Relaxed structures: NbSi2

The outermost plane of Nb on both faces of a (0001) film of NbSi2 was replaced by Mo, Hf or Ta. The film has 18 atoms in its cell. They relaxed, at the in-plane lattice that an earlier step gave it.

A (0001) film of NbSi2, about 13 Å thick, relaxed in PBE (GPAW):
18
Lattice="4.8124 0 0 -2.4062 4.1677 0 0 0 24.0184" pbc="T T F"
Si 3.585 0.72 6.464
Nb 1.203 2.084 6.546
Si -1.179 3.448 6.464
Nb 2.406 0 8.73
Si 0.011 1.319 8.673
Si 2.396 2.849 8.673
Si 1.147 0.676 10.912
Nb -1.203 2.084 10.893
Si 1.259 3.492 10.912
Si 3.665 0.676 13.107
Nb 1.203 2.084 13.126
Si -1.259 3.492 13.107
Nb 2.406 0 15.288
Si -0.011 1.319 15.346
Si 2.417 2.849 15.346
Nb -1.203 2.084 17.473
Si 1.227 0.72 17.555
Si 1.179 3.448 17.555

A (0001) film of NbSi2, about 13 Å thick, with Mo for the outermost Nb, relaxed in PBE (GPAW):
18
Lattice="4.8124 0 0 -2.4062 4.1677 0 0 0 24.0907" pbc="T T F"
Si 3.549 0.717 6.49
Si -1.142 3.451 6.49
Mo 1.203 2.084 6.709
Si -0.001 1.304 8.7
Si 2.407 2.864 8.7
Nb 2.406 0 8.772
Si 1.144 0.676 10.945
Nb -1.203 2.084 10.929
Si 1.263 3.492 10.945
Si 3.669 0.676 13.145
Si -1.263 3.492 13.145
Nb 1.203 2.084 13.162
Nb 2.406 0 15.319
Si 0.001 1.304 15.39
Si 2.406 2.864 15.39
Mo -1.203 2.084 17.382
Si 1.264 0.717 17.601
Si 1.142 3.451 17.601

A (0001) film of NbSi2, about 13 Å thick, with Hf for the outermost Nb, relaxed in PBE (GPAW):
18
Lattice="4.8124 0 0 -2.4062 4.1677 0 0 0 24.0907" pbc="T T F"
Hf 1.203 2.084 6.396
Si 3.589 0.707 6.518
Si -1.183 3.46 6.518
Si 0.017 1.335 8.708
Si 2.39 2.833 8.708
Nb 2.406 0 8.762
Si 1.147 0.673 10.945
Nb -1.203 2.084 10.932
Si 1.259 3.494 10.945
Si 3.665 0.673 13.146
Si -1.259 3.494 13.146
Nb 1.203 2.084 13.158
Nb 2.406 0 15.329
Si -0.017 1.335 15.382
Si 2.423 2.833 15.382
Si 1.223 0.707 17.573
Si 1.183 3.46 17.573
Hf -1.203 2.084 17.695

A (0001) film of NbSi2, about 13 Å thick, with Ta for the outermost Nb, relaxed in PBE (GPAW):
18
Lattice="4.8124 0 0 -2.4062 4.1677 0 0 0 24.0907" pbc="T T F"
Si 3.551 0.732 6.444
Si -1.145 3.436 6.444
Ta 1.203 2.084 6.605
Nb 2.406 0 8.746
Si 0.002 1.316 8.718
Si 2.404 2.852 8.718
Si 1.152 0.676 10.942
Nb -1.203 2.084 10.935
Si 1.254 3.491 10.942
Si 3.66 0.676 13.149
Si -1.254 3.491 13.149
Nb 1.203 2.084 13.155
Nb 2.406 0 15.345
Si -0.002 1.316 15.373
Si 2.409 2.852 15.373
Ta -1.203 2.084 17.486
Si 1.262 0.732 17.647
Si 1.145 3.436 17.647
